Relaxed structures: TiIrO4

The amount of N in TiIrO4 was varied, by putting it in place of one O atom (next to 2 Ir and 1 Ti) in cells of 48, 24 and 12 atoms. In each cell the atoms and the lattice relaxed.

N substituting for O (next to 2 Ir and 1 Ti) in TiIrO4 (Cmmm), 3.12% N, relaxed in r2SCAN (our DFT code):
{"group": "Fmm2", "cell": {"a": 12.245, "b": 12.858, "c": 12.952}, "sites": [["Ir", "8d", 0.1221, 0, 0.2534], ["Ir", "8d", 0.1256, 0, 0.7525], ["Ir", "16e", 0.125, 0.25, 0.999], ["N", "4a", 0, 0, 0.3413], ["O", "4a", 0, 0, 0.1519], ["O", "4a", 0, 0, 0.6563], ["O", "4a", 0, 0, 0.8491], ["O", "8b", 0.25, 0.25, 0.0961], ["O", "8b", 0.25, 0.25, 0.4021], ["O", "8c", 0, 0.2491, 0.4017], ["O", "8c", 0, 0.2497, 0.5965], ["O", "8d", 0.2471, 0, 0.6518], ["O", "8d", 0.2484, 0, 0.349], ["O", "16e", 0.1237, 0.0965, 0.4995], ["O", "16e", 0.1251, 0.1535, 0.7504], ["O", "16e", 0.1251, 0.0965, 0.9998], ["O", "16e", 0.1259, 0.1543, 0.2482], ["Ti", "4a", 0, 0, 0.0015], ["Ti", "4a", 0, 0, 0.5048], ["Ti", "8b", 0.25, 0.25, 0.2487], ["Ti", "8c", 0, 0.2497, 0.7485], ["Ti", "8d", 0.2497, 0, 0.0035]]}

N substituting for O (next to 2 Ir and 1 Ti) in TiIrO4 (Cmmm), 3.12% N, relaxed in PBEsol (our DFT code):
{"group": "Fmm2", "cell": {"a": 12.218, "b": 12.816, "c": 12.914}, "sites": [["Ir", "8d", 0.1225, 0, 0.2532], ["Ir", "8d", 0.1255, 0, 0.7523], ["Ir", "16e", 0.125, 0.2499, 0.4991], ["N", "4a", 0, 0, 0.3415], ["O", "4a", 0, 0, 0.1525], ["O", "4a", 0, 0, 0.6566], ["O", "4a", 0, 0, 0.8486], ["O", "8b", 0.25, 0.25, 0.0958], ["O", "8b", 0.25, 0.25, 0.4026], ["O", "8c", 0, 0.2488, 0.4022], ["O", "8c", 0, 0.2497, 0.5961], ["O", "8d", 0.2471, 0, 0.652], ["O", "8d", 0.2485, 0, 0.3487], ["O", "16e", 0.1238, 0.0967, 0.4994], ["O", "16e", 0.125, 0.1533, 0.7505], ["O", "16e", 0.125, 0.0967, 0.9998], ["O", "16e", 0.126, 0.154, 0.2484], ["Ti", "4a", 0, 0, 0.0015], ["Ti", "4a", 0, 0, 0.5038], ["Ti", "8b", 0.25, 0.25, 0.2487], ["Ti", "8c", 0, 0.2499, 0.7487], ["Ti", "8d", 0.2495, 0, 0.0032]]}

N substituting for O (next to 2 Ir and 1 Ti) in TiIrO4 (Cmmm), 6.25% N, relaxed in r2SCAN (our DFT code):
{"group": "Imm2", "cell": {"a": 6.434, "b": 12.232, "c": 6.493}, "sites": [["Ir", "4d", 0, 0.1254, 0.5008], ["Ir", "4d", 0, 0.3777, 0.507], ["N", "2b", 0, 0.5, 0.6836], ["O", "2a", 0, 0, 0.306], ["O", "2a", 0, 0, 0.6952], ["O", "2b", 0, 0.5, 0.3068], ["O", "4d", 0, 0.2481, 0.302], ["O", "4d", 0, 0.2505, 0.6951], ["O", "8e", 0.192, 0.1255, 0.9965], ["O", "8e", 0.1932, 0.3758, 0.9991], ["Ti", "2a", 0, 0, 0.9973], ["Ti", "2b", 0, 0.5, 0.0083], ["Ti", "4d", 0, 0.2496, 0.0053]]}

N substituting for O (next to 2 Ir and 1 Ti) in TiIrO4 (Cmmm), 6.25% N, relaxed in PBEsol (our DFT code):
{"group": "Imm2", "cell": {"a": 6.412, "b": 12.206, "c": 6.472}, "sites": [["Ir", "4d", 0, 0.1254, 0.5009], ["Ir", "4d", 0, 0.3774, 0.5065], ["N", "2b", 0, 0.5, 0.6839], ["O", "2a", 0, 0, 0.3066], ["O", "2a", 0, 0, 0.694], ["O", "2b", 0, 0.5, 0.308], ["O", "4d", 0, 0.248, 0.3029], ["O", "4d", 0, 0.2505, 0.6949], ["O", "8e", 0.1924, 0.1256, 0.9968], ["O", "8e", 0.1936, 0.3758, 0.9991], ["Ti", "2a", 0, 0, 0.9984], ["Ti", "2b", 0, 0.5, 0.0063], ["Ti", "4d", 0, 0.2498, 0.0044]]}

N substituting for O (next to 2 Ir and 1 Ti) in TiIrO4 (Cmmm), 12.5% N, relaxed in r2SCAN (our DFT code):
12
Lattice="3.2284 -3.2706 3.0389 3.2284 3.2706 3.0389 -3.2284 -3.2706 3.0389" pbc="T T T"
O 1.242 -0.024 1.546
Ti 3.228 -3.232 3.039
N 0 -2.103 3.039
O 3.228 -1.324 3.039
O 3.228 1.315 3.039
Ir 0 -3.223 4.539
O 1.242 -0.024 4.532
O 1.987 -3.295 4.585
Ir 3.228 0.048 4.577
Ti 3.228 -3.205 6.078
O 3.228 -1.262 6.078
O 1.987 -3.295 7.571

N substituting for O (next to 2 Ir and 1 Ti) in TiIrO4 (Cmmm), 12.5% N, relaxed in PBEsol (our DFT code):
12
Lattice="3.2173 -3.2588 3.0328 3.2173 3.2588 3.0328 -3.2173 -3.2588 3.0328" pbc="T T T"
O 1.241 -0.023 1.542
Ti 3.217 -3.225 3.033
N 0 -2.091 3.033
O 3.217 -1.315 3.033
O 3.217 1.307 3.033
Ir 0 -3.213 4.533
O 1.241 -0.023 4.523
O 1.977 -3.281 4.575
Ir 3.217 0.046 4.565
Ti 3.217 -3.206 6.066
O 3.217 -1.249 6.066
O 1.977 -3.281 7.556

N substituting for O (next to 2 Ir and 1 Ti) in TiIrO4 (Cmmm), 12.5% N, relaxed in LDA (SIESTA):
12
Lattice="3.1908 -3.2259 3.0268 3.1908 3.2259 3.0268 -3.1908 -3.2259 3.0268" pbc="T T T"
O 1.229 -0.022 1.537
Ti 3.191 -3.198 3.027
N 0 -2.054 3.027
O 3.191 -1.295 3.027
O 3.191 1.29 3.027
Ir 0 -3.183 4.524
O 1.229 -0.022 4.517
O 1.962 -3.248 4.564
Ir 3.191 0.043 4.556
Ti 3.191 -3.183 6.054
O 3.191 -1.234 6.054
O 1.962 -3.248 7.543
